Relaxed structures: Pd3In

Biaxial strain was applied to Pd3In in the (001) plane. Positive strain is tensile. The atoms and the rest of the lattice relaxed, so that the only stress is the imposed one.

Pd3In (I4/mmm), relaxed in MS-B86bl (VASP):
{"group": "I4/mmm", "cell": {"a": 4.111, "c": 7.524}, "sites": [["In", "2b", 0, 0, 0.5], ["Pd", "2a", 0, 0, 0], ["Pd", "4d", 0, 0.5, 0.25]]}

Pd3In (I4/mmm), -1% biaxial strain in the (001) plane, relaxed in r2SCAN (VASP):
{"group": "I4/mmm", "cell": {"a": 4.085, "c": 7.663}, "sites": [["In", "2b", 0, 0, 0.5], ["Pd", "2a", 0, 0, 0], ["Pd", "4d", 0, 0.5, 0.25]]}

Pd3In (I4/mmm), -1% biaxial strain in the (001) plane, relaxed in PBEsol (Quantum ESPRESSO):
{"group": "I4/mmm", "cell": {"a": 4.044, "c": 7.609}, "sites": [["In", "2b", 0, 0, 0.5], ["Pd", "2a", 0, 0, 0], ["Pd", "4d", 0, 0.5, 0.25]]}

Pd3In (I4/mmm), -1% biaxial strain in the (001) plane, relaxed in MS-B86bl (VASP):
{"group": "I4/mmm", "cell": {"a": 4.07, "c": 7.639}, "sites": [["In", "2b", 0, 0, 0.5], ["Pd", "2a", 0, 0, 0], ["Pd", "4d", 0, 0.5, 0.25]]}

Pd3In (I4/mmm), -2% biaxial strain in the (001) plane, relaxed in r2SCAN (VASP):
{"group": "I4/mmm", "cell": {"a": 4.044, "c": 7.778}, "sites": [["In", "2b", 0, 0, 0.5], ["Pd", "2a", 0, 0, 0], ["Pd", "4d", 0, 0.5, 0.25]]}

Pd3In (I4/mmm), -2% biaxial strain in the (001) plane, relaxed in PBEsol (Quantum ESPRESSO):
{"group": "I4/mmm", "cell": {"a": 4.003, "c": 7.726}, "sites": [["In", "2b", 0, 0, 0.5], ["Pd", "2a", 0, 0, 0], ["Pd", "4d", 0, 0.5, 0.25]]}

Pd3In (I4/mmm), -2% biaxial strain in the (001) plane, relaxed in MS-B86bl (VASP):
{"group": "I4/mmm", "cell": {"a": 4.029, "c": 7.757}, "sites": [["In", "2b", 0, 0, 0.5], ["Pd", "2a", 0, 0, 0], ["Pd", "4d", 0, 0.5, 0.25]]}

Pd3In (I4/mmm), -3% biaxial strain in the (001) plane, relaxed in r2SCAN (VASP):
{"group": "I4/mmm", "cell": {"a": 4.003, "c": 7.899}, "sites": [["In", "2b", 0, 0, 0.5], ["Pd", "2a", 0, 0, 0], ["Pd", "4d", 0, 0.5, 0.25]]}

Pd3In (I4/mmm), -3% biaxial strain in the (001) plane, relaxed in PBEsol (Quantum ESPRESSO):
{"group": "I4/mmm", "cell": {"a": 3.962, "c": 7.85}, "sites": [["In", "2b", 0, 0, 0.5], ["Pd", "2a", 0, 0, 0], ["Pd", "4d", 0, 0.5, 0.25]]}

Pd3In (I4/mmm), -3% biaxial strain in the (001) plane, relaxed in MS-B86bl (VASP):
{"group": "I4/mmm", "cell": {"a": 3.988, "c": 7.881}, "sites": [["In", "2b", 0, 0, 0.5], ["Pd", "2a", 0, 0, 0], ["Pd", "4d", 0, 0.5, 0.25]]}

Pd3In (I4/mmm), -3% biaxial strain in the (001) plane, other dimensions held, relaxed in r2SCAN (VASP):
{"group": "I4/mmm", "cell": {"a": 4.003, "c": 7.547}, "sites": [["In", "2b", 0, 0, 0.5], ["Pd", "2a", 0, 0, 0], ["Pd", "4d", 0, 0.5, 0.25]]}

Pd3In (I4/mmm), -3% biaxial strain in the (001) plane, other dimensions held, relaxed in PBEsol (Quantum ESPRESSO):
{"group": "I4/mmm", "cell": {"a": 3.962, "c": 7.495}, "sites": [["In", "2b", 0, 0, 0.5], ["Pd", "2a", 0, 0, 0], ["Pd", "4d", 0, 0.5, 0.25]]}

Pd3In (I4/mmm), -3% biaxial strain in the (001) plane, other dimensions held, relaxed in MS-B86bl (VASP):
{"group": "I4/mmm", "cell": {"a": 3.988, "c": 7.524}, "sites": [["In", "2b", 0, 0, 0.5], ["Pd", "2a", 0, 0, 0], ["Pd", "4d", 0, 0.5, 0.25]]}
